Relaxed structures: SrGaAl2As

In SrGaAl2As, one Ga atom in 6 was replaced by Si, Ge or Cd. All runs used one cell of 30 atoms, in which the atoms and the lattice relaxed.

SrGaAl2As (P3m1), relaxed in PBEsol (VASP) (doubtful: two programs disagree under PBEsol):
{"group": "P3m1", "cell": {"a": 4.229, "c": 7.425}, "sites": [["Al", "1a", 0, 0, 0.3643], ["Al", "1c", "2/3", "1/3", 0.6099], ["As", "1a", 0, 0, 0.7382], ["Ga", "1c", "2/3", "1/3", 0.2744], ["Sr", "1b", "1/3", "2/3", 0.0132]]}

Si substituting for Ga in SrGaAl2As (P3m1), 1 in 6, relaxed in r2SCAN (VASP):
{"group": "P31m", "cell": {"a": 7.352, "c": 14.918}, "sites": [["Al", "1a", 0, 0, 0.3097], ["Al", "1a", 0, 0, 0.8031], ["Al", "2b", "1/3", "2/3", 0.3035], ["Al", "2b", "1/3", "2/3", 0.8041], ["Al", "3c", 0, 0.333, 0.6808], ["Al", "3c", 0, 0.3358, 0.1823], ["As", "3c", 0, 0.3327, 0.3648], ["As", "3c", 0, 0.3329, 0.8685], ["Ga", "1a", 0, 0, 0.6375], ["Ga", "2b", "1/3", "2/3", 0.1381], ["Ga", "2b", "1/3", "2/3", 0.6385], ["Si", "1a", 0, 0, 0.1466], ["Sr", "3c", 0, 0.6654, 0.5063], ["Sr", "3c", 0, 0.6675, 0.0088]]}

Si substituting for Ga in SrGaAl2As (P3m1), 1 in 6, relaxed in PBEsol (VASP):
{"group": "P31m", "cell": {"a": 7.341, "c": 14.711}, "sites": [["Al", "1a", 0, 0, 0.3107], ["Al", "1a", 0, 0, 0.8051], ["Al", "2b", "1/3", "2/3", 0.3047], ["Al", "2b", "1/3", "2/3", 0.8061], ["Al", "3c", 0, 0.333, 0.6812], ["Al", "3c", 0, 0.3357, 0.1813], ["As", "3c", 0, 0.3329, 0.3663], ["As", "3c", 0, 0.3331, 0.87], ["Ga", "1a", 0, 0, 0.6358], ["Ga", "2b", "1/3", "2/3", 0.1361], ["Ga", "2b", "1/3", "2/3", 0.6368], ["Si", "1a", 0, 0, 0.1445], ["Sr", "3c", 0, 0.6654, 0.5051], ["Sr", "3c", 0, 0.6682, 0.0083]]}

Ge substituting for Ga in SrGaAl2As (P3m1), 1 in 6, relaxed in r2SCAN (VASP):
{"group": "P31m", "cell": {"a": 7.362, "c": 14.913}, "sites": [["Al", "1a", 0, 0, 0.3108], ["Al", "1a", 0, 0, 0.803], ["Al", "2b", "1/3", "2/3", 0.3036], ["Al", "2b", "1/3", "2/3", 0.804], ["Al", "3c", 0, 0.333, 0.6806], ["Al", "3c", 0, 0.339, 0.1828], ["As", "3c", 0, 0.3329, 0.8685], ["As", "3c", 0, 0.3329, 0.3649], ["Ga", "1a", 0, 0, 0.6375], ["Ga", "2b", "1/3", "2/3", 0.1381], ["Ga", "2b", "1/3", "2/3", 0.6384], ["Ge", "1a", 0, 0, 0.1451], ["Sr", "3c", 0, 0.6655, 0.5064], ["Sr", "3c", 0, 0.6672, 0.0086]]}

Ge substituting for Ga in SrGaAl2As (P3m1), 1 in 6, relaxed in PBEsol (VASP):
{"group": "P31m", "cell": {"a": 7.351, "c": 14.707}, "sites": [["Al", "1a", 0, 0, 0.3118], ["Al", "1a", 0, 0, 0.8049], ["Al", "2b", "1/3", "2/3", 0.3049], ["Al", "2b", "1/3", "2/3", 0.806], ["Al", "3c", 0, 0.333, 0.681], ["Al", "3c", 0, 0.3388, 0.182], ["As", "3c", 0, 0.3329, 0.8699], ["As", "3c", 0, 0.3331, 0.3664], ["Ga", "1a", 0, 0, 0.6357], ["Ga", "2b", "1/3", "2/3", 0.1361], ["Ga", "2b", "1/3", "2/3", 0.6367], ["Ge", "1a", 0, 0, 0.1431], ["Sr", "3c", 0, 0.6654, 0.5052], ["Sr", "3c", 0, 0.6675, 0.0079]]}

Cd substituting for Ga in SrGaAl2As (P3m1), 1 in 6, relaxed in r2SCAN (VASP) (doubtful: two programs disagree under PBEsol):
{"group": "P31m", "cell": {"a": 7.349, "c": 15.222}, "sites": [["Al", "1a", 0, 0, 0.3045], ["Al", "1a", 0, 0, 0.8024], ["Al", "2b", "1/3", "2/3", 0.3044], ["Al", "2b", "1/3", "2/3", 0.8011], ["Al", "3c", 0, 0.3338, 0.681], ["Al", "3c", 0, 0.3394, 0.1853], ["As", "3c", 0, 0.3332, 0.8659], ["As", "3c", 0, 0.3348, 0.3706], ["Cd", "1a", 0, 0, 0.1344], ["Ga", "1a", 0, 0, 0.6398], ["Ga", "2b", "1/3", "2/3", 0.1406], ["Ga", "2b", "1/3", "2/3", 0.6387], ["Sr", "3c", 0, 0.6619, 0.0049], ["Sr", "3c", 0, 0.6679, 0.5087]]}

Cd substituting for Ga in SrGaAl2As (P3m1), 1 in 6, relaxed in PBEsol (VASP) (doubtful: two programs disagree under PBEsol):
{"group": "P31m", "cell": {"a": 7.335, "c": 14.994}, "sites": [["Al", "1a", 0, 0, 0.3071], ["Al", "1a", 0, 0, 0.8039], ["Al", "2b", "1/3", "2/3", 0.3063], ["Al", "2b", "1/3", "2/3", 0.8028], ["Al", "3c", 0, 0.3337, 0.6813], ["Al", "3c", 0, 0.3397, 0.1862], ["As", "3c", 0, 0.3327, 0.8668], ["As", "3c", 0, 0.3342, 0.3717], ["Cd", "1a", 0, 0, 0.1329], ["Ga", "1a", 0, 0, 0.6377], ["Ga", "2b", "1/3", "2/3", 0.1384], ["Ga", "2b", "1/3", "2/3", 0.6368], ["Sr", "3c", 0, 0.6611, 0.0028], ["Sr", "3c", 0, 0.6678, 0.5079]]}
